Crystal record: KBa2ReO6 (Fm-3m)

This crystal was derived from LiBa2ReO6 (Fm-3m) by replacing Li by K.

Structure relaxed by HSE06 in the program VASP. Relaxed separately: r2SCAN (VASP), the machine-learned potential MACE-MPA-0+D3(BJ) and SCAN (VASP).

Computing times, on virtual CPUs of a shared AMD EPYC server
Method | k-points | One run
HSE06 (VASP) | 3×3×3 | 6.4 min on 12 CPUs
r2SCAN (VASP) | 6×6×6 | 5.3 min on 1 CPU
SCAN (VASP) | 6×6×6 | 2.4 min on 4 CPUs
DSH (VASP) | 3×3×3 | 7.3 min on 8 CPUs
HSE06+BSE (VASP) | 6×6×6 | 54 min on 16 CPUs
MACE-MPA-0+D3(BJ) | n/a | 1 s on 1 CPU
One run is the wall time to compute the 10-atom cell from scratch, at fixed geometry with those k-points, plus any analysis of its bands, orbitals and charges, which differs between methods. One run of DSH (VASP) leaves out the run for its permittivity. Semilocal runs correct the energies, forces and stresses of HSE06 (VASP) for a coarse k-mesh, and a single run's time leaves them out. The time of a method with +BSE in its name includes its semilocal bands and screening, but not the run whose gap it borrows.

A machine-learned potential finds that this structure, once disturbed, distorts and gains at least 52 meV per atom. Spin-orbit coupling is left out of the properties listed below, though the crystal holds Re. The HSE06 k-mesh is coarse, which can put its gap about 0.05 eV off.

The crystal is cubic (Fm-3m). Its primitive cell in extended XYZ format, in Å:
10
Lattice="0 4.3209 4.3209 4.3209 0 4.3209 4.3209 4.3209 0" pbc="T T T"
K 0 0 0
O 2.451 4.321 4.321
O 6.19 4.321 4.321
O 4.321 2.451 4.321
O 4.321 6.19 4.321
O 4.321 4.321 2.451
O 4.321 4.321 6.19
Ba 2.16 2.16 2.16
Ba 6.481 6.481 6.481
Re 4.321 4.321 4.321

K has 6 O at 2.45 Å; Re has 6 O at 1.87 Å.

Property | HSE06 | r2SCAN | MACE-MPA-0+D3(BJ) | SCAN
Band gap (eV) | 3.17 | 2.21 | n/a | 2.26
Formation energy (eV/atom) | −2.154 | −2.399 | −2.385 | −2.416
Volume per atom (Å³) | 16.13 | 16.14 | 16.23 | 16.03
Harmonic-mean electron mass (m_e) | n/a | 0.912 | n/a | 0.899
Highest TO phonon at Γ (cm⁻¹) | n/a | n/a | 846 | n/a

In HSE06 the gap is nearly direct; the valence edge is mainly O p. The hybrid DSH in the program VASP disagrees on the band gap, giving 4.18 eV. Excitons were added by the Bethe-Salpeter equation (HSE06+BSE, in VASP), on r2SCAN bands moved rigidly to the gap of HSE06. In tests, such excitons' binding energies lay 10 to 90% above those of published calculations. The ions are held still. In a polar crystal their screening weakens the real binding, at times severalfold if it is well under 1 eV. HSE06's gap is often 1 to 3 eV too narrow in a wide-gap crystal, and about 1 eV in a thin film, which puts the excitons too low by as much, and an index up to 15% too high. In HSE06+BSE, the lowest direct exciton's binding energy is 1.44 eV and the lowest bright exciton's energy is 2.38 eV. The binding energy counts from the smallest direct gap, and that exciton is dark or weak.

At 0 K, PBEsol in the program VASP finds it unstable against strain.